Relaxed structures: Co

Films of Co with (111) faces were cut to different thicknesses. Each has the bulk's composition, and bare surfaces. The in-plane lattice was held at the bulk's, and all atoms relaxed.

The (111) surface of Co (Fm-3m), 12.0 Å film, spin-polarized, relaxed in PBEsol (Quantum ESPRESSO):
6
Lattice="2.451 0 0 -1.2255 2.1226 0 0 0 22.9929" pbc="T T F"
Co 0 1.415 6.526
Co 1.225 0.708 8.465
Co 0 0 10.508
Co 0 1.415 12.485
Co 1.225 0.708 14.528
Co 0 0 16.467
